MgZn6Ga2 (Immm)

The starting structure is a calculated one from the Alexandria database (agm003503116).

Method
Our DFT code relaxed the cell in r2SCAN, with our DFT code's soft PAW datasets, plane waves to 500 eV, Gaussian smearing of 0.1 eV. A copy was also relaxed with PBEsol (our DFT code), the machine-learned potential SevenNet-0 and r2SCAN+D3(BJ) (our DFT code).

Computing times, on virtual CPUs of a shared AMD EPYC server
Method | k-points | One run
r2SCAN (our DFT code) | 11×11×11 | 2 min on 2 CPUs
r2SCAN (VASP) | 11×11×11 | not given
PBEsol (our DFT code) | 11×11×11 | 2.3 min on 1 CPU
r2SCAN+D3(BJ) (our DFT code) | 11×11×11 | 1.8 min on 1 CPU
HSE06 (our DFT code) | 10×10×10 | 79 s on 16 CPUs
SevenNet-0 | n/a | under 1 s on 1 CPU
One run is the wall time to compute the 9-atom cell from scratch, at fixed geometry with those k-points, plus any analysis of its bands, orbitals and charges, which differs between methods.

The density of states is a broadened average over interpolated bands, and can be 20% or more from the value at the Fermi level itself.

Properties
Property | r2SCAN | PBEsol | SevenNet-0 | r2SCAN+D3(BJ)
Formation energy (eV/atom) | 0.044 | 0.025 | −0.008 | 0.045
Volume per atom (Å³) | 16.18 | 15.98 | 16.95 | 15.75
Bulk modulus (GPa) | n/a | n/a | 57 | n/a
Density of states at E_F (states/eV per atom) | 0.30 | 0.32 | n/a | 0.30
Highest phonon at Γ (cm⁻¹) | n/a | 232 | 172 | n/a

It has no band gap in r2SCAN. It has none in HSE06 either.

Stability
At 0 K, SevenNet-0 finds no imaginary vibration in a supercell of 36 atoms. In r2SCAN it is unstable against its elements.

Structure
The crystal is orthorhombic (Immm). Its primitive cell in JSON:
{"lattice_angstrom": [[-3.052, 0.0, 0.0], [0.0, -7.4425, 0.0], [-1.526, -3.7213, 6.4117]], "species": ["Mg", "Zn", "Zn", "Zn", "Zn", "Zn", "Zn", "Ga", "Ga"], "fractional": [[0.0, 0.0, 0.0], [0.5, 0.3266, 0.0], [0.5, 0.6734, 0.0], [0.675, 0.3483, 0.6499], [0.325, 0.6517, 0.3501], [0.675, 0.0018, 0.6499], [0.325, 0.9982, 0.3501], [0.1466, 0.6466, 0.7068], [0.8534, 0.3534, 0.2932]]}